Tetragonal Hf2PtZn from first principles

Hf2PtZn was modelled from Ti2PtZn (P4mm; itself made from TiCu by substitution) by replacing Ti by Hf.

VASP relaxed the cell in PBE, with PBE PAW potentials (Zn, Hf_pv, Pt), a 500 eV cutoff, Gaussian smearing of 0.1 eV. That geometry also served for LAK (VASP). A copy was also relaxed with the machine-learned potential MACE-MPA-0.

Computing times, on virtual CPUs of a shared server
Method | k-points | One run
PBE (VASP) | 11×11×6 | 60 s on 1 CPU
LAK (VASP) | 11×11×6 | 13 min on 1 CPU
MACE-MPA-0 | n/a | under 1 s on 1 CPU
One run is the wall time to compute the 4-atom cell from scratch, at fixed geometry with those k-points, plus any analysis of its bands, orbitals and charges, which differs between methods.

The density of states is a broadened average over interpolated bands, and can be 20% or more from the value at the Fermi level itself. The Fermi velocity is from interpolated bands, which at times puts it 10 to 20% too low.

{"space_group": "P4mm (No. 99)", "abc_angstrom": [3.367, 3.367, 6.473], "angles": [90, 90, 90], "sites": [["Hf", "1a", 0, 0, 0.3455], ["Hf", "1b", 0.5, 0.5, 0.6471], ["Zn", "1a", 0, 0, 0.8953], ["Pt", "1b", 0.5, 0.5, 0.1121]]}

At 0 K, MACE-MPA-0 finds no imaginary vibration in a supercell of 16 atoms.

Property | PBE | MACE-MPA-0 | LAK
Formation energy (eV/atom) | −0.581 | −0.577 | n/a
Volume per atom (Å³) | 18.34 | 18.15 | n/a
Bulk modulus (GPa) | n/a | 138 | n/a
Density of states at E_F (states/eV per atom) | 0.59 | n/a | 0.51
Mean Fermi velocity (10⁵ m/s) | 3.9 | n/a | 4.2

It has no band gap in PBE.